Monoclinic Mo3VTeSSe6 from first principles

Mo3VTeSSe6 was built from Mo3VS2Se6 (Pm; itself made from MoSe2 by substitution) by replacing 50% of the S by Te in an ordered pattern.

Method
We optimised the atoms and lattice with plane-wave r2SCAN+D3(BJ) in VASP, keeping the symmetry. For comparison we relaxed it with rev-vdW-DF2 (VASP).

Computing times, on virtual CPUs of a shared AMD EPYC server
Method | k-points | One run
r2SCAN+D3(BJ) (VASP) | 6×10×3 | not given
r2SCAN+D3(BJ) (GPAW) | 6×10×3 | 5.9 min on 8 CPUs
rev-vdW-DF2 (VASP) | 6×10×3 | not given
r2SCAN-L (VASP) | 6×10×3 | not given
r2SCAN (VASP) | 6×10×3 | not given
PBEsol+DMFT (w2dynamics) | 10×6×4 | not given
One run is the wall time to compute the 12-atom cell from scratch, at fixed geometry with those k-points, plus any analysis of its bands, orbitals and charges, which differs between methods. DMFT's k-points and times are for primitive cells, which can have fewer atoms, and one run covers its bands and all the iterations of its loop.

The formation energy's elemental references include the S8 molecule. The density of states is a broadened average over interpolated bands, and can be 20% or more from the value at the Fermi level itself.

Properties
Method | Formation energy (eV/atom) | Volume per atom (Å³) | Density of states within 0.4 eV of E_F (states/eV per atom)
r2SCAN+D3(BJ) | −0.726 | 20.68 | 0.36
rev-vdW-DF2 | −0.667 | 20.66 | 0.39

It has no band gap in r2SCAN+D3(BJ), and the states at the Fermi level are mainly V d and Mo d. The hybrid HSE06+D3(BJ) in the program VASP has no result, as it failed a test of convergence. Dynamical mean-field theory (PBEsol+DMFT in w2dynamics; U = 3.2 eV and J = 0.53 eV on Mo d; U = 4.9 eV and J = 0.64 eV on V d; a static U of 3 eV on S p and 3 eV on Se p and 2 eV on Te p) describes the paramagnet at 600 K. Such results depend on U and J, and some true Mott insulators stay metals. The paramagnet is a Fermi liquid. It has a mass enhancement of 1.3 and no large unscreened d moment.

Stability
Its r2SCAN+D3(BJ) energy of mixing from Mo3VS2Se6 and Mo3VTe2Se6 in the Pm structure is −6 meV/atom.

Structure
The crystal is monoclinic, Pm (No. 6), with a = 5.746 Å, b = 3.319 Å, c = 13.018 Å, β = 90.5°. Its sites are Te 1b (0.827, 1/2, 0.6101); S 1a (0.326, 0, 0.6403); V 1b (0.837, 1/2, 0.2462); Se 1b (0.832, 1/2, 0.8785), 1a (0.679, 0, 0.3680), 1a (0.676, 0, 0.1237), 1a (0.330, 0, 0.8847), 1b (0.169, 1/2, 0.3708), 1b (0.163, 1/2, 0.1219); Mo 1a (0.654, 0, 0.7549), 1b (0.169, 1/2, 0.7549), 1a (0.338, 0, 0.2459).